Magnetic moments of In4Fe2O9 (Pbam)

The starting structure is that of Bi2Fe2Ga2O9 (Pbam), with Bi replaced by In, and Ga replaced by In.

VASP relaxed the atoms and the lattice in PBE+U, with PBE PAW potentials (O, Fe_pv, In_d), a 520 eV cutoff, Gaussian smearing of 0.05 eV, U = 5.3 eV on Fe d and 3×3×4 k-points along the computed cell's own vectors. r2SCAN was run once at that geometry, with no U, from the same starting spins. The spins are collinear and spin–orbit coupling is left out, so no moment has an orbital part. An atom's moment is the part within a sphere round it, so the atoms' moments needn't add up to the cell's. In a test, such moments on V to Ni lay typically 0.2 to 0.4 μB from measured ordered moments. In a test, a search of spin orders like the one below ended with antiparallel spins for three in four known antiferromagnets, and with parallel ones for seven in eight ferromagnets.

Computing times, on virtual CPUs of a shared server
Method | k-points | Work | Runs | Total CPU time
PBE+U (VASP) | 3×3×4 | 1 cell of 30 atoms, relaxed | 6 | 3.4 h
r2SCAN (VASP) | 3×3×4 | 1 cell of 30 atoms, fixed geometry | 1 | 82 min
A total includes any relaxation, mostly from another method's geometry, and further runs for band edges, spin states, other properties or references, whose cells and meshes can differ.

A machine-learned potential finds that the relaxed structure, once disturbed, distorts and gains about 84 meV per atom or more. The atoms moved far, or the cell changed much in shape, as it relaxed. So its bonds may not be those of the starting structure. The PBE+U formation energy is against the pure elements, each relaxed by the same method but with no U on Fe. It includes the fitted corrections of Wang et al. (2021) that the Materials Project uses: −0.687 eV for each O and −2.256 eV for each Fe. In a test on known compounds, such values lay typically 0.05 eV per atom from measured enthalpies, and over 0.18 in one case of ten. It doesn't show whether the crystal is stable against other compounds.

The crystal is orthorhombic (Pbam). Its 30-atom cell in POSCAR format:
In4Fe2O9
1.0
6.8487 0 0
0 8.9383 0
0 0 6.7174
O Fe In
18 4 8
Direct
0.5777 0.7207 0.1995
0.4223 0.2793 0.8005
0.0777 0.7793 0.1995
0.3021 0.5264 0
0.6979 0.4736 0
0.0777 0.7793 0.8005
0.4223 0.2793 0.1995
0 0.5 0.5
0.9223 0.2207 0.8005
0.8021 0.9736 0
0.3898 0.6079 0.5
0.8898 0.8921 0.5
0.1979 0.0264 0
0.1102 0.1079 0.5
0.5 0 0.5
0.6102 0.3921 0.5
0.5777 0.7207 0.8005
0.9223 0.2207 0.1995
0.5 0.5 0.7621
0 0 0.2379
0 0 0.7621
0.5 0.5 0.2379
0.6056 0.7964 0.5
0.8944 0.2964 0.5
0.1056 0.7036 0.5
0.3944 0.2036 0.5
0.6728 0.2146 0
0.3272 0.7854 0
0.1728 0.2854 0
0.8272 0.7146 0

Spin moments in μB, in the same order of atoms:
PBE+U: −0.07 0.07 0.07 0.00 0.00 −0.07 −0.07 0.00 −0.07 0.00 0.00 0.00 0.00 0.00 0.00 0.00 0.07 0.07 4.26 4.26 −4.26 −4.26 0.00 0.00 0.00 0.00 0.00 0.00 0.00 0.00
r2SCAN: −0.09 0.09 0.09 0.00 0.00 −0.09 −0.09 0.00 −0.09 0.00 0.00 0.00 0.00 0.00 0.00 0.00 0.09 0.09 4.08 4.08 −4.08 −4.08 0.00 0.00 0.00 0.00 0.00 0.00 0.00 0.00

Property | Method and value
Net spin moment of the 30-atom cell | PBE+U gives 0.00 μB, r2SCAN gives 0.00 μB
Formation energy | PBE+U gives −1.654 eV/atom
Volume | PBE+U gives 13.71 Å³ per atom

In PBE+U the state given has antiparallel spins that cancel, and a gap at the computed k-points. Its spins started with sizes of 5 μB on Fe. The crystal was first relaxed from a start with parallel spins, and two other patterns of signs were then tried at that geometry. The lower lay 24 meV per atom of Fe below the first state, so it was relaxed in its turn and is the one given. The first had parallel spins, with a net moment of 20.00 μB for this cell. An order that wasn't tried may lie lower. The relaxation kept the symmetry of the atoms and their starting spins. Any distortions of under 0.02 Å were then averaged out.